Relaxed structures: LaRh2P2

One point defect at a time was put into LaRh2P2: P-on-Rh antisite (4-fold site); Rh vacancy (5-fold site). The perfect cell has 30 atoms. Its lattice was held, and the atoms relaxed.

LaRh2P2 (I4/mmm), relaxed in r2SCAN:
{"group": "I4/mmm", "cell": {"a": 4.196, "c": 19.295}, "sites": [["La", "4e", 0, 0, 0.1254], ["P", "4d", 0, 0.5, 0.25], ["P", "4e", 0, 0, 0.4287], ["Rh", "4c", 0, 0.5, 0], ["Rh", "4e", 0, 0, 0.304]]}

LaRh2P2 (I4/mmm), relaxed in PBEsol:
{"group": "I4/mmm", "cell": {"a": 4.146, "c": 19.213}, "sites": [["La", "4e", 0, 0, 0.1253], ["P", "4d", 0, 0.5, 0.25], ["P", "4e", 0, 0, 0.4288], ["Rh", "4c", 0, 0.5, 0], ["Rh", "4e", 0, 0, 0.3051]]}

A neutral P-on-Rh antisite (4-fold site) in LaRh2P2 (I4/mmm), 30-atom cell, relaxed in r2SCAN:
{"group": "C2/m", "cell": {"a": 5.934, "b": 19.295, "c": 9.383, "beta": 108.43}, "sites": [["La", "4h", 0, 0.1264, 0.5], ["La", "8j", 0.1554, 0.376, 0.8352], ["P", "2b", 0, 0.5, 0], ["P", "4g", 0, 0.2488, 0], ["P", "4h", 0, 0.4278, 0.5], ["P", "8j", 0.1275, 0.0726, 0.8182], ["P", "8j", 0.1681, 0.25, 0.333], ["Rh", "2a", 0, 0, 0], ["Rh", "4h", 0, 0.3041, 0.5], ["Rh", "4i", 0.1835, 0.5, 0.3295], ["Rh", "4i", 0.1876, 0, 0.3367], ["Rh", "8j", 0.1668, 0.1952, 0.8348]]}

A neutral P-on-Rh antisite (4-fold site) in LaRh2P2 (I4/mmm), 30-atom cell, relaxed in PBEsol:
{"group": "C2/m", "cell": {"a": 5.864, "b": 19.213, "c": 9.272, "beta": 108.43}, "sites": [["La", "4h", 0, 0.1265, 0.5], ["La", "8j", 0.1566, 0.3758, 0.835], ["P", "2b", 0, 0.5, 0], ["P", "4g", 0, 0.2485, 0], ["P", "4h", 0, 0.4282, 0.5], ["P", "8j", 0.1314, 0.0723, 0.8194], ["P", "8j", 0.1672, 0.2499, 0.3327], ["Rh", "2a", 0, 0, 0], ["Rh", "4h", 0, 0.3052, 0.5], ["Rh", "4i", 0.1814, 0.5, 0.3306], ["Rh", "4i", 0.1849, 0, 0.3357], ["Rh", "8j", 0.1679, 0.1941, 0.8351]]}

A neutral Rh vacancy (5-fold site) in LaRh2P2 (I4/mmm), 30-atom cell, relaxed in r2SCAN:
{"group": "Fmm2", "cell": {"a": 5.934, "b": 17.803, "c": 19.295}, "sites": [["La", "4a", 0, 0, 0.1292], ["La", "4a", 0, 0, 0.8733], ["La", "8c", 0, 0.1613, 0.6274], ["La", "8c", 0, 0.1678, 0.3756], ["P", "4a", 0, 0, 0.4306], ["P", "4a", 0, 0, 0.5678], ["P", "8b", 0.25, 0.25, 0.2492], ["P", "8c", 0, 0.1658, 0.9278], ["P", "8c", 0, 0.1716, 0.0714], ["P", "16e", 0.2406, 0.085, 0.2498], ["Rh", "4a", 0, 0, 0.307], ["Rh", "8b", 0.25, 0.25, 0.0002], ["Rh", "8c", 0, 0.1668, 0.8033], ["Rh", "8c", 0, 0.1687, 0.1946], ["Rh", "16e", 0.2484, 0.0832, 0.9998]]}

A neutral Rh vacancy (5-fold site) in LaRh2P2 (I4/mmm), 30-atom cell, relaxed in PBEsol:
{"group": "Fmm2", "cell": {"a": 5.864, "b": 17.592, "c": 19.213}, "sites": [["La", "4a", 0, 0, 0.1284], ["La", "4a", 0, 0, 0.8746], ["La", "8c", 0, 0.1622, 0.6271], ["La", "8c", 0, 0.1675, 0.3751], ["P", "4a", 0, 0, 0.4306], ["P", "4a", 0, 0, 0.5695], ["P", "8b", 0.25, 0.25, 0.2493], ["P", "8c", 0, 0.1659, 0.928], ["P", "8c", 0, 0.1708, 0.0711], ["P", "16e", 0.2455, 0.0834, 0.249], ["Rh", "4a", 0, 0, 0.3075], ["Rh", "8b", 0.25, 0.25, 0.5], ["Rh", "8c", 0, 0.1663, 0.8042], ["Rh", "8c", 0, 0.1677, 0.194], ["Rh", "16e", 0.2488, 0.0834, 0.0003]]}
